Computed properties of Sc7GaN8 (I4/mmm)

This crystal was built from Sc7InN8 (I4/mmm; itself made from ScN by substitution) by replacing In by Ga.

The geometry is from HSE06 (our DFT code, 420 eV cutoff) under symmetry constraints. Values from r2SCAN (our DFT code) and the machine-learned potential SevenNet-l3i5+D3(BJ) follow a separate relaxation.

Computing times, on virtual CPUs of a shared AMD EPYC server
Method | k-points | One run
HSE06 (our DFT code) | 6×6×6 | 44 s on 6 CPUs
HSE06 (VASP) | 4×4×4 | not given
r2SCAN (our DFT code) | 6×6×6 | 55 s on 1 CPU
mBJ (VASP) | 6×6×6 | not given
TASK (VASP) | 6×6×6 | not given
HSEsol (VASP) | 3×3×3 | not given
SevenNet-l3i5+D3(BJ) | n/a | under 1 s on 1 CPU
One run is the wall time to compute the 16-atom cell from scratch, at fixed geometry with those k-points, plus any analysis of its bands, orbitals and charges, which differs between methods. Semilocal runs correct the energies, forces and stresses of HSE06 (VASP) for a coarse k-mesh, and a single run's time leaves them out.

The crystal is tetragonal (I4/mmm). Its primitive cell in extended XYZ format, in Å:
16
Lattice="0 -4.47 0 -4.47 0 0 2.235 -2.235 -8.8922" pbc="T T T"
N -2.235 -2.235 -6.718
N 0 -4.47 -6.679
N 0 -2.235 0
N -2.235 -2.235 -2.213
N 0 -2.235 -4.446
N -2.235 0 0
N 0 -4.47 -2.174
N -2.235 -4.47 -4.446
Sc 0 -4.47 -4.442
Sc -2.235 -2.235 -4.45
Sc 0 -2.235 -6.703
Sc -2.235 -4.47 -2.189
Sc -2.235 -4.47 -6.703
Sc -2.235 -2.235 0
Sc 0 -2.235 -2.189
Ga 0 0 0

Band gap (eV): HSE06 gives 1.16, r2SCAN gives 0.55
Formation energy (eV/atom): HSE06 gives −1.819, r2SCAN gives −1.916, SevenNet-l3i5+D3(BJ) gives −1.866
Volume per atom (Å³): HSE06 gives 11.10, r2SCAN gives 11.18, SevenNet-l3i5+D3(BJ) gives 11.08
Bulk modulus (GPa): SevenNet-l3i5+D3(BJ) gives 211

In HSE06 the gap is direct; the valence edge is mainly N p; the conduction edge is mainly Sc d. Local-orbital LDA in the program CP2K disagrees on the band gap, giving 0.04 eV. PBEsol in our DFT code disagrees on the band gap, giving 0.06 eV.

At 0 K, PBEsol in our DFT code finds no imaginary vibration at the zone centre.